Relaxed structures: HgIn2

The amount of Cd in HgIn2 was varied, by putting it in place of one In atom in cells of 27, 15 and 6 atoms. In each cell the atoms and the lattice relaxed.

Cd substituting for In in HgIn2 (I4/mmm), 5.56% Cd, relaxed in PBEsol (VASP):
{"group": "I4mm", "cell": {"a": 10.512, "c": 12.011}, "sites": [["Cd", "2a", 0, 0, 0.0036], ["Hg", "2a", 0, 0, 0.6633], ["Hg", "8c", 0.165, 0.165, 0.1647], ["Hg", "8d", 0, 0.3301, 0.6684], ["In", "2a", 0, 0, 0.3298], ["In", "8c", 0.1646, 0.1646, 0.8315], ["In", "8c", 0.1675, 0.1675, 0.5037], ["In", "8d", 0, 0.3318, 0.3269], ["In", "8d", 0, 0.3353, 0.0057]]}

Cd substituting for In in HgIn2 (I4/mmm), 10% Cd, relaxed in PBEsol (VASP):
{"group": "I4", "cell": {"a": 7.439, "c": 13.162}, "sites": [["Cd", "2a", 0, 0, 0.9361], ["Hg", "2a", 0, 0, 0.5968], ["Hg", "8c", 0.0974, 0.7039, 0.0997], ["In", "2a", 0, 0, 0.2666], ["In", "8c", 0.0976, 0.7014, 0.7621], ["In", "8c", 0.1059, 0.6971, 0.4383]]}

Cd substituting for In in HgIn2 (I4/mmm), 25% Cd, relaxed in PBEsol (VASP) (doubtful):
6
Lattice="-4.6794 0 0 0 4.6667 0 0 -2.3333 -6.5553" pbc="T T T"
Hg -2.34 0 -6.523
Hg 0 2.333 -6.523
Cd 0 0 -4.426
In -2.34 2.333 -4.447
In 0 2.333 -2.155
In -2.34 0 -2.149
